Relaxed structures: Mn3Co4Ni5

One point defect at a time was put into Mn3Co4Ni5: Mn vacancy (next to 6 Co and 6 Ni); Mn-on-Co antisite (next to 2 Co, 4 Mn and 6 Ni). The perfect cell has 24 atoms. Its lattice was held, and the atoms relaxed.

Mn3Co4Ni5 (Amm2), spin-polarized, relaxed in PBEsol:
{"group": "Amm2", "cell": {"a": 3.452, "b": 14.768, "c": 4.925}, "sites": [["Co", "4e", 0.5, 0.0831, 0.5858], ["Co", "4e", 0.5, 0.2488, 0.5811], ["Mn", "2a", 0, 0, 0.3434], ["Mn", "4d", 0, 0.168, 0.8277], ["Ni", "2a", 0, 0, 0.8391], ["Ni", "4d", 0, 0.1665, 0.3301], ["Ni", "4e", 0.5, 0.084, 0.0842]]}

Mn3Co4Ni5 (started in Amm2), spin-polarized, relaxed in r2SCAN (doubtful):
{"group": "Pm", "cell": {"a": 5.043, "b": 3.6, "c": 7.965, "beta": 108.45}, "sites": [["Co", "1b", 0.1532, 0.5, 0.4948], ["Co", "1b", 0.3368, 0.5, 0.8306], ["Co", "1b", 0.5062, 0.5, 0.1694], ["Co", "1b", 0.6585, 0.5, 0.5052], ["Mn", "1a", 0.3268, 0, 0.3317], ["Mn", "1a", 0.6799, 0, 0], ["Mn", "1a", 0.9949, 0, 0.6683], ["Ni", "1a", 0.1749, 0, 0], ["Ni", "1a", 0.497, 0, 0.6667], ["Ni", "1a", 0.8305, 0, 0.3333], ["Ni", "1b", 0.0029, 0.5, 0.1645], ["Ni", "1b", 0.8383, 0.5, 0.8355]]}

A neutral Mn vacancy (next to 6 Co and 6 Ni) in Mn3Co4Ni5 (Amm2), 24-atom cell, spin-polarized, relaxed in PBEsol:
23
Lattice="-3.4521 0 -4.9249 3.4521 0 -4.9249 0 -7.3841 -2.4624" pbc="T T T"
Ni 0 -7.37 -11.518
Mn 0 -7.374 -9.059
Ni 0 -4.916 -9.006
Mn 0 -2.479 -8.986
Ni -1.754 -6.13 -7.797
Ni 1.754 -6.13 -7.797
Co -1.778 -3.714 -7.748
Co 1.778 -3.714 -7.748
Ni 0 -7.369 -6.589
Mn 0 -4.915 -6.551
Ni 0 -2.476 -6.543
Co -1.778 -6.116 -5.385
Co 1.778 -6.116 -5.385
Co -1.767 -3.73 -5.341
Co 1.767 -3.73 -5.341
Ni -1.73 -1.239 -5.338
Ni 1.73 -1.239 -5.338
Mn 0 -7.37 -4.161
Ni 0 -4.926 -4.103
Mn 0 -2.477 -4.085
Co -1.726 -1.235 -2.884
Co 1.726 -1.235 -2.884
Ni 0 -2.474 -1.618

A neutral Mn vacancy (next to 6 Co and 6 Ni) in Mn3Co4Ni5 (Amm2), 24-atom cell, spin-polarized, relaxed in r2SCAN (doubtful):
23
Lattice="-3.5997 0 -5.0425 3.5997 0 -5.0425 0 -7.5553 -2.5213" pbc="T T T"
Ni 0 -7.52 -11.737
Ni 0 -4.997 -9.257
Mn 0 -2.488 -9.25
Mn 0 -7.516 -9.158
Ni -1.845 -6.293 -7.973
Ni 1.845 -6.293 -7.973
Co -1.902 -3.867 -7.991
Co 1.902 -3.867 -7.991
Co -1.793 -1.275 -7.956
Co 1.793 -1.275 -7.956
Mn 0 -5.04 -6.76
Ni 0 -7.544 -6.675
Ni 0 -2.529 -6.725
Co -1.887 -6.247 -5.507
Co 1.887 -6.247 -5.507
Co -1.867 -3.78 -5.517
Co 1.867 -3.78 -5.517
Ni -1.801 -1.25 -5.441
Ni 1.801 -1.25 -5.441
Ni 0 -5.076 -4.243
Mn 0 -2.519 -4.236
Ni 0 -2.535 -1.692
Mn 0 -0.014 -1.64

A neutral Mn-on-Co antisite (next to 2 Co, 4 Mn and 6 Ni) in Mn3Co4Ni5 (Amm2), 24-atom cell, spin-polarized, relaxed in PBEsol (doubtful):
24
Lattice="-3.4521 0 -4.9249 3.4521 0 -4.9249 0 -7.3841 -2.4624" pbc="T T T"
Mn -0.006 -4.898 -11.469
Ni -0.001 -0.001 -9.055
Ni -0.002 -4.922 -9.015
Mn -0.002 -2.48 -9.002
Ni -1.726 -6.144 -7.804
Ni 1.726 -6.143 -7.796
Co -1.726 -3.673 -7.784
Co 1.726 -3.676 -7.797
Ni 0.001 -2.46 -6.551
Mn -0.003 -0.004 -6.61
Mn 0.006 -4.898 -6.544
Mn -1.726 -6.157 -5.342
Co 1.726 -6.155 -5.347
Co -1.726 -3.699 -5.317
Co 1.726 -3.709 -5.325
Ni -1.726 -1.241 -5.336
Ni 1.726 -1.244 -5.34
Ni 0.002 -4.922 -4.09
Mn 0.002 -2.48 -4.077
Ni 0.001 -0.001 -4.13
Co -1.726 -1.238 -2.896
Co 1.726 -1.229 -2.883
Mn 0.003 -0.004 -1.685
Ni -0.001 -2.46 -1.626

A neutral Mn-on-Co antisite (next to 2 Co, 4 Mn and 6 Ni) in Mn3Co4Ni5 (Amm2), 24-atom cell, spin-polarized, relaxed in r2SCAN (doubtful):
24
Lattice="-3.5997 0 -5.0425 3.5997 0 -5.0425 0 -7.5553 -2.5213" pbc="T T T"
Ni -0.027 -7.548 -11.687
Ni -0.051 -5.044 -9.312
Mn -0.001 -2.511 -9.254
Co 1.8 -3.806 -8.086
Ni -1.8 -6.285 -7.968
Ni 1.8 -6.337 -7.991
Co -1.8 -3.819 -8.046
Co -1.8 -1.298 -7.927
Co 1.8 -1.322 -7.898
Mn 0.054 -5.017 -6.83
Ni -0.027 -2.513 -6.722
Ni 0.027 -7.548 -6.645
Mn -0.049 -0.027 -6.603
Co 1.8 -3.709 -5.562
Co 1.8 -6.287 -5.462
Co -1.8 -3.726 -5.54
Mn -1.8 -6.281 -5.45
Ni -1.8 -1.232 -5.368
Ni 1.8 -1.239 -5.417
Ni 0.051 -5.044 -4.269
Mn 0.001 -2.511 -4.212
Mn -0.054 -5.017 -1.787
Ni 0.027 -2.513 -1.68
Mn 0.049 -0.027 -1.561
